Relaxed structures: Ir2Zn2B

Films of Ir2Zn2B with (100) faces were cut to different thicknesses. Each has the bulk's composition, and bare surfaces. Indices refer to the conventional cell of the ordered crystal (P4/mbm). The in-plane lattice was held at the bulk's, and all atoms relaxed.

Ir2Zn2B (P4/mbm), relaxed in PBEsol:
{"group": "P4/mbm", "cell": {"a": 5.653, "c": 4.123}, "sites": [["B", "2a", 0, 0, 0], ["Ir", "4g", 0.1639, 0.6639, 0], ["Zn", "4h", 0.1549, 0.3451, 0.5]]}

The (100) surface of Ir2Zn2B (P4/mbm), 5.7 Å film, relaxed in r2SCAN:
10
Lattice="5.6768 0 0 0 4.1314 0 0 0 17.6795" pbc="T T F"
Zn 0.8 2.066 6.601
Ir 4.895 0 6.663
B 3.147 0 7.595
Zn 4.133 2.066 7.958
Ir 1.217 0 8.136
Ir 4.056 0 9.543
Zn 1.294 2.066 9.722
B 0.308 0 10.085
Ir 2.057 0 11.017
Zn 3.639 2.066 11.079

The (100) surface of Ir2Zn2B (P4/mbm), 5.7 Å film, relaxed in PBEsol:
10
Lattice="5.6529 0 0 0 4.1226 0 0 0 17.6795" pbc="T T F"
Ir 4.893 0 6.675
Zn 0.813 2.061 6.663
B 3.136 0 7.57
Zn 4.06 2.061 7.928
Ir 1.231 0 8.164
Ir 4.057 0 9.516
Zn 1.233 2.061 9.751
B 0.309 0 10.11
Ir 2.067 0 11.004
Zn 3.639 2.061 11.016

The (100) surface of Ir2Zn2B (P4/mbm), 8.5 Å film, relaxed in r2SCAN:
15
Lattice="5.6768 0 0 0 4.1314 0 0 0 20.5059" pbc="T T F"
Zn 0.679 2.066 6.514
Ir 4.673 0 6.627
B 2.88 0 7.502
Zn 4.298 2.066 8.035
Ir 0.979 0 8.176
Ir 3.824 0 9.425
Zn 1.793 2.066 9.447
B 0 0 10.253
Ir 1.852 0 11.081
Zn 3.884 2.066 11.059
Ir 4.698 0 12.33
Zn 1.379 2.066 12.471
B 2.797 0 13.004
Ir 1.004 0 13.879
Zn 4.998 2.066 13.992

The (100) surface of Ir2Zn2B (P4/mbm), 8.5 Å film, relaxed in PBEsol:
15
Lattice="5.6529 0 0 0 4.1226 0 0 0 20.5059" pbc="T T F"
Ir 4.644 0 6.642
Zn 0.677 2.061 6.581
B 2.844 0 7.5
Zn 4.175 2.061 7.992
Ir 0.954 0 8.212
Ir 3.794 0 9.413
Zn 1.747 2.061 9.486
B 0 0 10.253
Zn 3.906 2.061 11.02
Ir 1.858 0 11.093
Ir 4.699 0 12.294
Zn 1.478 2.061 12.514
B 2.809 0 13.005
Ir 1.008 0 13.864
Zn 4.976 2.061 13.925

The (100) surface of Ir2Zn2B (P4/mbm), 11.3 Å film, relaxed in r2SCAN:
20
Lattice="5.6768 0 0 0 4.1314 0 0 0 23.3324" pbc="T T F"
Zn 0.717 2.066 6.46
Ir 4.742 0 6.622
B 2.958 0 7.539
Zn 4.368 2.066 8.023
Ir 1.035 0 8.168
Ir 3.935 0 9.424
Zn 1.864 2.066 9.416
B 0.161 0 10.181
Zn 3.788 2.066 11.104
Ir 1.978 0 11.15
Ir 4.817 0 12.182
Zn 0.949 2.066 12.228
B 2.999 0 13.152
Ir 1.097 0 13.909
Zn 4.702 2.066 13.917
Ir 3.873 0 15.164
Zn 1.53 2.066 15.309
B 0.12 0 15.794
Ir 1.904 0 16.71
Zn 3.555 2.066 16.873

The (100) surface of Ir2Zn2B (P4/mbm), 11.3 Å film, relaxed in PBEsol:
20
Lattice="5.6529 0 0 0 4.1226 0 0 0 23.3324" pbc="T T F"
Ir 4.736 0 6.645
Zn 0.74 2.061 6.56
B 2.945 0 7.539
Zn 4.228 2.061 7.974
Ir 1.038 0 8.206
Ir 3.932 0 9.418
Zn 1.82 2.061 9.472
B 0.177 0 10.193
Zn 3.814 2.061 11.072
Ir 2.007 0 11.17
Ir 4.833 0 12.162
Zn 0.988 2.061 12.261
B 3.004 0 13.139
Ir 1.105 0 13.914
Zn 4.646 2.061 13.86
Ir 3.865 0 15.126
Zn 1.402 2.061 15.359
B 0.119 0 15.794
Ir 1.909 0 16.688
Zn 3.567 2.061 16.773
